Relaxed structures: Sc3Zr3MnSb2

Hydrostatic pressure was applied to Sc3Zr3MnSb2. The atoms and the lattice relaxed at each pressure.

Sc3Zr3MnSb2 (P-62m), spin-polarized, relaxed in PBEsol (VASP):
{"group": "P-62m", "cell": {"a": 7.699, "c": 3.702}, "sites": [["Mn", "1a", 0, 0, 0], ["Sb", "2d", "1/3", "2/3", 0.5], ["Sc", "3f", 0, 0.3949, 0], ["Zr", "3g", 0, 0.7629, 0.5]]}

Sc3Zr3MnSb2 (P-62m), at 1 GPa, spin-polarized, relaxed in PBEsol (VASP):
{"group": "P-62m", "cell": {"a": 7.685, "c": 3.672}, "sites": [["Mn", "1a", 0, 0, 0], ["Sb", "2d", "1/3", "2/3", 0.5], ["Sc", "3f", 0, 0.3948, 0], ["Zr", "3g", 0, 0.7621, 0.5]]}

Sc3Zr3MnSb2 (P-62m), at 2 GPa, spin-polarized, relaxed in PBEsol (VASP):
{"group": "P-62m", "cell": {"a": 7.67, "c": 3.645}, "sites": [["Mn", "1a", 0, 0, 0], ["Sb", "2d", "1/3", "2/3", 0.5], ["Sc", "3f", 0, 0.3947, 0], ["Zr", "3g", 0, 0.7614, 0.5]]}

Sc3Zr3MnSb2 (P-62m), at 3 GPa, spin-polarized, relaxed in PBEsol (VASP):
{"group": "P-62m", "cell": {"a": 7.655, "c": 3.621}, "sites": [["Mn", "1a", 0, 0, 0], ["Sb", "2d", "1/3", "2/3", 0.5], ["Sc", "3f", 0, 0.3946, 0], ["Zr", "3g", 0, 0.7607, 0.5]]}
